Computed properties of Ti4GeB2P (P-6m2)

This crystal was modelled from Ti4GeC2P (P-6m2) by replacing C by B.

VASP relaxed the cell in r2SCAN, with PBE PAW potentials (B, P, Ti_sv, Ge_d), a 520 eV cutoff, Gaussian smearing of 0.1 eV. That geometry also served for LDA (VASP). A copy was also relaxed with PBEsol (GPAW) and the machine-learned potential PET-OMat-S.

Computing times, on virtual CPUs of a shared Intel Xeon server
Method | k-points | One run
r2SCAN (VASP) | 14×14×3 | not given
r2SCAN (GPAW) | 14×14×3 | 2.6 min on 6 CPUs
PBEsol (GPAW) | 14×14×3 | 54 s on 6 CPUs
LDA (VASP) | 14×14×3 | not given
v2-sregTM (VASP) | 14×14×3 | not given
LAK (VASP) | 14×14×3 | not given
PET-OMat-S | n/a | under 1 s on 1 CPU
PBEsol+DMFT (w2dynamics) | 18×18×4 | not given
One run is the wall time to compute the 8-atom cell from scratch, at fixed geometry with those k-points, plus any analysis of its bands, orbitals and charges, which differs between methods. DMFT's k-points and times are for primitive cells, which can have fewer atoms, and one run covers its bands and all the iterations of its loop.

The formation energy's elemental references include orthorhombic P. The density of states is a broadened average over interpolated bands, and can be 20% or more from the value at the Fermi level itself.

The crystal is hexagonal (P-6m2). Its primitive cell in POSCAR format:
Ti4GeB2P
1.0
1.6204 0 2.8067
1.6204 0 -2.8067
0 12.2454 0
B P Ti Ge
2 1 4 1
Direct
0.6667 0.3333 0.2613
0.6667 0.3333 0.7387
0.3333 0.6667 0.5
0 0 0.3641
0 0 0.6359
0.3333 0.6667 0.1618
0.3333 0.6667 0.8382
0 0 0

At 0 K, PET-OMat-S finds no imaginary vibration in a supercell of 32 atoms.

Method | Formation energy (eV/atom) | Volume per atom (Å³) | Bulk modulus (GPa) | Density of states within 0.4 eV of E_F (states/eV per atom)
r2SCAN | −0.746 | 13.92 | n/a | 0.43
PBEsol | −0.720 | 13.51 | n/a | 0.47
PET-OMat-S | −0.688 | 13.99 | 137 | n/a
LDA | n/a | n/a | n/a | 0.49

It has no band gap in r2SCAN, and the states at the Fermi level are mainly Ti d. Dynamical mean-field theory (PBEsol+DMFT in w2dynamics; U = 3.7 eV and J = 0.57 eV on Ti d; a static U of 2 eV on P p) describes the paramagnet at 600 K. Such results depend on U and J, and some true Mott insulators stay metals. The paramagnet is a Fermi liquid. It has a mass enhancement of 1.1 and no large unscreened d moment.